Monoclinic Cd2Ge2P3Cl3 from first principles

Cd2Ge2P3Cl3 was modelled from Cd2Ti2P3Cl3 (C2/m; itself made from Bi2Te3 by substitution) by replacing Ti by Ge.

Method
We optimised the atoms and lattice with plane-wave PBE+D3(BJ), keeping the symmetry.

Computing times, on virtual CPUs of a shared Intel Xeon (Granite Rapids) server
Method | k-points | One run
PBE+D3(BJ) | 8×5×8 | 3 min on 1 CPU
r2SCAN+D3(BJ) | 8×5×8 | 2.9 min on 1 CPU
One run is the wall time to compute the 10-atom cell from scratch, at fixed geometry with those k-points, plus any analysis of its bands, orbitals and charges, which differs between methods.

An atom moved by 0.8 Å as the cell relaxed, so its bonds may not be those that it was built with. A machine-learned potential finds that this structure, once disturbed, distorts and gains at least 59 meV per atom. The density of states is a broadened average over interpolated bands, and can be 20% or more from the value at the Fermi level itself. The formation energy's elemental references include orthorhombic P.

Structure
The crystal is monoclinic (C2/m). Its primitive cell in POSCAR format:
Cd2Ge2P3Cl3
1.0
0 3.6406 0
-1.0677 0 6.6241
8.7263 -1.8203 -0.4454
P Cl Ge Cd
3 3 2 2
Direct
0 0 0
0.3064 0.015 0.6128
0.6936 0.985 0.3872
0.1686 0.5061 0.3371
0.5 0.5 0
0.8314 0.4939 0.6629
0.8865 0.181 0.7731
0.1135 0.819 0.2269
0.5957 0.234 0.1914
0.4043 0.766 0.8086

Properties
Method | Formation energy (eV/atom) | Volume per atom (Å³) | Density of states at E_F (states/eV per atom)
PBE+D3(BJ) | −0.297 | 20.87 | 0.29

It has no band gap in PBE+D3(BJ), and the states at the Fermi level are mainly P p and Ge p.